Relaxed structures: Ba2CaSeO6

In Ba2CaSeO6, every Ca atom was replaced by Mg, Zn or Cd. Each began in the structure of Ba2CaSeO6, and the atoms and the lattice relaxed within its symmetry.

Ba2CaSeO6 (Fm-3m), relaxed in SCAN (VASP):
{"group": "Fm-3m", "cell": {"a": 8.202}, "sites": [["Ba", "8c", 0.25, 0.25, 0.25], ["Ca", "4a", 0, 0, 0], ["O", "24e", 0, 0, 0.2781], ["Se", "4b", 0, 0, 0.5]]}

Ba2CaSeO6 (Fm-3m), relaxed in mBEEF (VASP):
{"group": "Fm-3m", "cell": {"a": 8.263}, "sites": [["Ba", "8c", 0.25, 0.25, 0.25], ["Ca", "4a", 0, 0, 0], ["O", "24e", 0, 0, 0.2799], ["Se", "4b", 0, 0, 0.5]]}

Ba2MgSeO6 (Fm-3m), relaxed in PBEsol+D3(BJ) (GPAW):
{"group": "Fm-3m", "cell": {"a": 7.89}, "sites": [["Ba", "8c", 0.25, 0.25, 0.25], ["Mg", "4a", 0, 0, 0], ["O", "24e", 0, 0, 0.268], ["Se", "4b", 0, 0, 0.5]]}

Ba2MgSeO6 (Fm-3m), relaxed in mBEEF (VASP):
{"group": "Fm-3m", "cell": {"a": 7.989}, "sites": [["Ba", "8c", 0.25, 0.25, 0.25], ["Mg", "4a", 0, 0, 0], ["O", "24e", 0, 0, 0.2703], ["Se", "4b", 0, 0, 0.5]]}

Ba2ZnSeO6 (Fm-3m), relaxed in HSE06 (our DFT code):
{"group": "Fm-3m", "cell": {"a": 7.959}, "sites": [["Ba", "8c", 0.25, 0.25, 0.25], ["O", "24e", 0, 0, 0.2718], ["Se", "4b", 0, 0, 0.5], ["Zn", "4a", 0, 0, 0]]}

Ba2ZnSeO6 (Fm-3m), relaxed in mBEEF (VASP):
{"group": "Fm-3m", "cell": {"a": 8.026}, "sites": [["Ba", "8c", 0.25, 0.25, 0.25], ["O", "24e", 0, 0, 0.2703], ["Se", "4b", 0, 0, 0.5], ["Zn", "4a", 0, 0, 0]]}

Ba2CdSeO6 (Fm-3m), relaxed in mBEEF (VASP):
{"group": "Fm-3m", "cell": {"a": 8.228}, "sites": [["Ba", "8c", 0.25, 0.25, 0.25], ["Cd", "4a", 0, 0, 0], ["O", "24e", 0, 0, 0.2781], ["Se", "4b", 0, 0, 0.5]]}
